Relaxed structures: Mg5VO6

One point defect at a time was put into Mg5VO6: Mg vacancy (site 1 of 3); Mg vacancy (site 3 of 3); F interstitial. The perfect cell has 36 atoms. Its lattice was held, and the atoms relaxed.

Mg5VO6 (C2/m), spin-polarized, relaxed in r2SCAN+D3(BJ):
{"group": "C2/m", "cell": {"a": 5.15, "b": 8.924, "c": 5.149, "beta": 109.47}, "sites": [["Mg", "2a", 0, 0, 0], ["Mg", "4g", 0, 0.3339, 0], ["Mg", "4h", 0, 0.1669, 0.5], ["O", "4i", 0.2456, 0, 0.7547], ["O", "8j", 0.2459, 0.1697, 0.2471], ["V", "2d", 0, 0.5, 0.5]]}

A neutral Mg vacancy (site 1 of 3) in Mg5VO6 (C2/m), 36-atom cell, spin-polarized, relaxed in r2SCAN:
{"group": "C2/m", "cell": {"a": 9.908, "b": 8.968, "c": 8.451, "beta": 115.23}, "sites": [["Mg", "4g", 0, 0.3263, 0], ["Mg", "4h", 0, 0.3326, 0.5], ["Mg", "4i", 0.1669, 0.5, 0.3314], ["Mg", "8j", 0.1626, 0.1625, 0.8398], ["Mg", "8j", 0.1649, 0.1644, 0.3257], ["O", "4i", 0.0003, 0, 0.2691], ["O", "4i", 0.1664, 0.5, 0.5811], ["O", "4i", 0.1677, 0.5, 0.0848], ["O", "8j", 0.001, 0.334, 0.2496], ["O", "8j", 0.1641, 0.1645, 0.5798], ["O", "8j", 0.1788, 0.1747, 0.0919], ["V", "2c", 0, 0, 0.5], ["V", "4i", 0.1738, 0.5, 0.8373]]}

A neutral Mg vacancy (site 1 of 3) in Mg5VO6 (C2/m), 36-atom cell, spin-polarized, relaxed in PBEsol:
{"group": "C2/m", "cell": {"a": 9.904, "b": 8.963, "c": 8.446, "beta": 115.22}, "sites": [["Mg", "4g", 0, 0.3263, 0], ["Mg", "4h", 0, 0.3325, 0.5], ["Mg", "4i", 0.1681, 0.5, 0.3319], ["Mg", "8j", 0.1622, 0.1618, 0.8389], ["Mg", "8j", 0.1652, 0.1634, 0.3265], ["O", "4i", 0.0007, 0, 0.2676], ["O", "4i", 0.1659, 0.5, 0.5824], ["O", "4i", 0.1671, 0.5, 0.0827], ["O", "8j", 0.0001, 0.3351, 0.2485], ["O", "8j", 0.1646, 0.1652, 0.5803], ["O", "8j", 0.1804, 0.1727, 0.0927], ["V", "2c", 0, 0, 0.5], ["V", "4i", 0.1738, 0.5, 0.8375]]}

A neutral Mg vacancy (site 1 of 3) in Mg5VO6 (C2/m), 36-atom cell, spin-polarized, relaxed in r2SCAN+D3(BJ):
{"group": "C2/m", "cell": {"a": 9.86, "b": 8.924, "c": 8.409, "beta": 115.23}, "sites": [["Mg", "4g", 0, 0.3263, 0], ["Mg", "4h", 0, 0.3327, 0.5], ["Mg", "4i", 0.1669, 0.5, 0.3314], ["Mg", "8j", 0.1624, 0.1625, 0.8395], ["Mg", "8j", 0.1648, 0.1644, 0.3258], ["O", "4i", 0.0005, 0, 0.2681], ["O", "4i", 0.1664, 0.5, 0.581], ["O", "4i", 0.1675, 0.5, 0.0848], ["O", "8j", 0.0009, 0.334, 0.2497], ["O", "8j", 0.1644, 0.1649, 0.5802], ["O", "8j", 0.1783, 0.1744, 0.0915], ["V", "2c", 0, 0, 0.5], ["V", "4i", 0.174, 0.5, 0.8374]]}

A neutral Mg vacancy (site 3 of 3) in Mg5VO6 (C2/m), 36-atom cell, spin-polarized, relaxed in r2SCAN:
35
Lattice="0.8618 -4.4842 4.8786 0.8618 4.4842 4.8786 -6.9016 0 4.8766" pbc="T T T"
O -1.779 -0.001 1.263
Mg -0.82 -1.512 2.431
Mg -0.87 1.494 2.443
O -2.608 -1.47 3.645
O -5.085 -0.09 3.706
O -0.034 -0.003 3.661
Mg -1.739 -2.985 4.888
Mg -1.739 -0.002 4.888
Mg -4.344 -1.534 4.966
O -6.1 -1.374 6.046
O -3.351 -3.021 6.064
O -0.871 -1.47 6.131
O -3.445 -0.003 6.114
O -6.042 1.482 6.099
O -0.874 1.51 6.094
O -3.471 2.99 6.113
V -2.656 -4.456 7.339
Mg -2.658 -1.512 7.344
V -5.19 -0.057 7.326
V 0.039 0.028 7.315
Mg -2.609 1.494 7.332
O 0.854 -1.494 8.541
O -1.7 -0.001 8.513
O -1.743 -2.974 8.56
O -4.281 -1.374 8.606
O -4.338 1.482 8.553
O 0.734 1.463 8.59
Mg -3.507 -2.981 9.71
Mg -6.037 -1.534 9.685
Mg -0.878 -1.476 9.766
Mg -3.503 0.039 9.848
Mg -6.012 1.503 9.821
O -5.295 -0.09 10.946
Mg -4.328 -1.439 12.205
Mg -5.154 0.039 14.561

A neutral Mg vacancy (site 3 of 3) in Mg5VO6 (C2/m), 36-atom cell, spin-polarized, relaxed in PBEsol:
35
Lattice="0.8616 -4.4816 4.8763 0.8616 4.4816 4.8763 -6.8984 0 4.8739" pbc="T T T"
O -1.777 -0.002 1.263
Mg -0.821 -1.514 2.431
Mg -0.869 1.493 2.441
O -2.609 -1.466 3.643
O -5.081 -0.089 3.7
O -0.022 -0.001 3.653
Mg -1.738 -2.988 4.885
Mg -1.738 -0.002 4.885
Mg -4.338 -1.531 4.963
O -3.351 -3.021 6.066
O -0.868 -1.466 6.127
O -6.086 -1.364 6.055
O -3.455 -0.001 6.118
O -6.031 1.475 6.103
O -0.871 1.502 6.093
O -3.466 2.992 6.11
V -2.651 -4.456 7.333
Mg -2.656 -1.514 7.339
V -5.188 -0.056 7.322
V 0.036 0.026 7.313
Mg -2.608 1.493 7.33
O 0.85 -1.49 8.537
O -1.699 -0.002 8.507
O -4.344 1.475 8.541
O -1.745 -2.979 8.553
O -4.29 -1.364 8.589
O 0.735 1.46 8.581
Mg -3.505 -2.984 9.702
Mg -6.038 -1.531 9.681
Mg -0.877 -1.471 9.761
Mg -3.5 0.04 9.847
Mg -6.009 1.497 9.818
O -5.295 -0.089 10.944
Mg -4.326 -1.433 12.199
Mg -5.152 0.04 14.55

A neutral Mg vacancy (site 3 of 3) in Mg5VO6 (C2/m), 36-atom cell, spin-polarized, relaxed in r2SCAN+D3(BJ):
35
Lattice="0.8576 -4.4622 4.8548 0.8576 4.4622 4.8548 -6.8679 0 4.8527" pbc="T T T"
O -1.768 0 1.254
Mg -0.816 -1.505 2.419
Mg -0.865 1.487 2.432
O -2.595 -1.464 3.627
O -0.034 -0.002 3.646
O -0.008 2.974 3.645
O -5.064 -0.087 3.687
Mg -1.731 -2.969 4.864
Mg -4.323 -1.528 4.943
Mg -1.731 -0.001 4.864
O -3.338 -3.005 6.037
O -6.07 -1.373 6.017
O -0.867 -1.464 6.1
O -3.428 -0.002 6.081
O -6.014 1.477 6.069
O -0.871 1.503 6.065
O -3.454 2.974 6.082
V -2.643 -4.434 7.304
Mg -2.646 -1.505 7.308
V -5.165 -0.056 7.29
V 0.039 0.028 7.279
Mg -2.597 1.487 7.295
O -1.733 -2.959 8.518
O -1.694 0 8.473
O -4.316 1.477 8.511
O 0.734 1.457 8.545
O -4.26 -1.373 8.563
Mg -6.007 -1.528 9.637
Mg -3.49 -2.966 9.663
Mg -0.873 -1.469 9.718
Mg -3.485 0.039 9.799
Mg -5.982 1.496 9.772
O -5.266 -0.087 10.893
Mg -4.307 -1.432 12.145
Mg -5.13 0.039 14.49

A neutral F interstitial in Mg5VO6 (C2/m), 36-atom cell, spin-polarized, relaxed in r2SCAN:
37
Lattice="0.8618 -4.4842 4.8786 0.8618 4.4842 4.8786 -6.9016 0 4.8766" pbc="T T T"
O -2.559 -1.485 3.632
O -0.072 0 3.587
O -2.559 1.485 3.632
O -5.092 0 3.948
Mg 0.817 -1.52 4.846
Mg 0.817 1.52 4.846
Mg -1.7 -2.973 4.871
Mg -4.257 -1.481 4.936
Mg -6.851 0 4.911
Mg -1.71 0 4.875
Mg -4.257 1.481 4.936
Mg -1.7 2.973 4.871
O -3.282 -2.813 6.045
O -3.282 2.813 6.045
O -0.875 -1.524 6.094
O -3.368 0 6.148
O -0.875 1.524 6.094
Mg -0.013 -2.997 7.29
Mg -2.55 -1.488 7.315
V -5.168 0 7.325
V -0.03 0 7.284
Mg -2.55 1.488 7.315
Mg -0.013 2.997 7.29
Mg -5.168 -2.881 7.381
Mg -5.168 2.881 7.381
O 0.881 -1.485 8.533
O 0.881 1.485 8.533
O -4.283 -1.507 8.584
O -1.719 0 8.557
O -4.283 1.507 8.584
Mg -3.413 0 9.683
O -5.676 0 10.79
O 0.011 0 10.943
O -5.19 -2.943 10.995
O -5.19 2.943 10.995
F -3.734 0 11.522
V -1.745 0 12.187

A neutral F interstitial in Mg5VO6 (C2/m), 36-atom cell, spin-polarized, relaxed in PBEsol:
37
Lattice="0.8616 -4.4816 4.8763 0.8616 4.4816 4.8763 -6.8984 0 4.8739" pbc="T T T"
O -2.568 -1.469 3.622
O -0.06 0 3.584
O -2.568 1.469 3.622
O -5.085 0 3.936
Mg 0.82 -1.511 4.843
Mg 0.82 1.511 4.843
Mg -1.696 -2.974 4.865
Mg -4.257 -1.479 4.935
Mg -6.851 0 4.907
Mg -1.709 0 4.877
Mg -4.257 1.479 4.935
Mg -1.696 2.974 4.865
O -3.27 -2.813 6.042
O -3.27 2.813 6.042
O -0.868 -1.515 6.089
O -0.868 1.515 6.089
O -3.38 0 6.151
Mg -0.013 -2.992 7.287
Mg -2.548 -1.485 7.314
V -5.166 0 7.322
V -0.032 0 7.285
Mg -2.548 1.485 7.314
Mg -0.013 2.992 7.287
Mg -5.178 -2.884 7.375
Mg -5.178 2.884 7.375
O 0.874 -1.483 8.533
O 0.874 1.483 8.533
O -4.287 -1.502 8.573
O -1.72 0 8.557
O -4.287 1.502 8.573
Mg -3.416 0 9.668
O -5.65 0 10.801
O -5.184 -2.953 10.992
O -0.002 0 10.95
O -5.184 2.953 10.992
F -3.7 0 11.517
V -1.746 0 12.178

A neutral F interstitial in Mg5VO6 (C2/m), 36-atom cell, spin-polarized, relaxed in r2SCAN+D3(BJ):
37
Lattice="0.8576 -4.4622 4.8548 0.8576 4.4622 4.8548 -6.8679 0 4.8527" pbc="T T T"
O 0.018 -2.983 3.638
O -2.55 -1.475 3.613
O -0.072 0 3.571
O -2.55 1.475 3.613
O 0.018 2.983 3.638
O -5.067 0 3.932
Mg -1.692 -2.959 4.844
Mg 0.813 -1.511 4.82
Mg 0.813 1.511 4.82
Mg -1.692 2.959 4.844
Mg -4.238 -1.475 4.912
Mg -6.821 0 4.886
Mg -1.702 0 4.853
Mg -4.238 1.475 4.912
O -3.264 -2.8 6.016
O -3.264 2.8 6.016
O -0.869 -1.517 6.061
O -3.353 0 6.117
O -0.869 1.517 6.061
V -0.027 0 7.249
Mg -0.013 -2.98 7.254
Mg -5.148 -2.868 7.343
Mg -2.537 -1.478 7.282
V -5.143 0 7.289
Mg -2.537 1.478 7.282
Mg -5.148 2.868 7.343
Mg -0.013 2.98 7.254
O -4.261 -1.502 8.54
O -1.714 0 8.52
O -4.261 1.502 8.54
Mg -3.407 0 9.638
O -5.624 0 10.731
O -5.166 -2.93 10.94
O 0.007 0 10.892
O -5.166 2.93 10.94
F -3.7 0 11.476
V -1.738 0 12.127
